Relaxed structures: Ti3CN2

In Ti3CN2, one N atom in 8 was replaced by O, F or S. All runs used one cell of 24 atoms, in which the atoms and the lattice relaxed.

F substituting for N in Ti3CN2 (P-3m1), 1 in 8, relaxed in PBE (VASP):
{"group": "P3m1", "cell": {"a": 6.094, "c": 7.439}, "sites": [["C", "1c", "2/3", "1/3", 0.4938], ["C", "3d", 0.1649, 0.3298, 0.5022], ["F", "1a", 0, 0, 0.8458], ["N", "1b", "1/3", "2/3", 0.1751], ["N", "3d", 0.3298, 0.1649, 0.1582], ["N", "3d", 0.5009, 0.0018, 0.8355], ["Ti", "1a", 0, 0, 0.3371], ["Ti", "1b", "1/3", "2/3", 0.6684], ["Ti", "1c", "2/3", "1/3", 0.9938], ["Ti", "3d", 0.0025, 0.5012, 0.3329], ["Ti", "3d", 0.1809, 0.3619, 0.0121], ["Ti", "3d", 0.3524, 0.1762, 0.6544]]}
